Relaxed structures: Ti4Al2CN

Biaxial strain was applied to Ti4Al2CN in the (10-10) plane. Positive strain is tensile. The atoms and the rest of the lattice relaxed, so that the only stress is the imposed one.

Ti4Al2CN (P-3m1), -1.2% biaxial strain in the (10-10) plane, relaxed in PBEsol (VASP):
{"group": "C2/m", "cell": {"a": 5.236, "b": 2.969, "c": 13.395, "beta": 90.01}, "sites": [["Al", "4i", 0.1628, 0.5, 0.7482], ["C", "2a", 0, 0, 0], ["N", "2c", 0, 0, 0.5], ["Ti", "4i", 0.1672, 0.5, 0.4161], ["Ti", "4i", 0.1674, 0.5, 0.0856]]}

Ti4Al2CN (P-3m1), -2.4% biaxial strain in the (10-10) plane, relaxed in PBEsol (VASP):
{"group": "C2/m", "cell": {"a": 5.271, "b": 2.933, "c": 13.232, "beta": 90.01}, "sites": [["Al", "4i", 0.1586, 0.5, 0.7482], ["C", "2a", 0, 0, 0], ["N", "2c", 0, 0, 0.5], ["Ti", "4i", 0.1678, 0.5, 0.4156], ["Ti", "4i", 0.1682, 0.5, 0.0863]]}

Ti4Al2CN (P-3m1), -3.6% biaxial strain in the (10-10) plane, relaxed in PBEsol (VASP):
{"group": "C2/m", "cell": {"a": 5.31, "b": 2.897, "c": 13.07, "beta": 90.02}, "sites": [["Al", "4i", 0.1541, 0.5, 0.7483], ["C", "2a", 0, 0, 0], ["N", "2c", 0, 0, 0.5], ["Ti", "4i", 0.1687, 0.5, 0.4152], ["Ti", "4i", 0.169, 0.5, 0.0869]]}

Ti4Al2CN (P-3m1), -3.6% biaxial strain in the (10-10) plane, other dimensions held, relaxed in PBEsol (VASP):
{"group": "C2/m", "cell": {"a": 5.205, "b": 2.897, "c": 13.07, "beta": 90.0}, "sites": [["Al", "4i", 0.1578, 0.5, 0.7484], ["C", "2a", 0, 0, 0], ["N", "2c", 0, 0, 0.5], ["Ti", "4i", 0.1683, 0.5, 0.4144], ["Ti", "4i", 0.1684, 0.5, 0.0873]]}
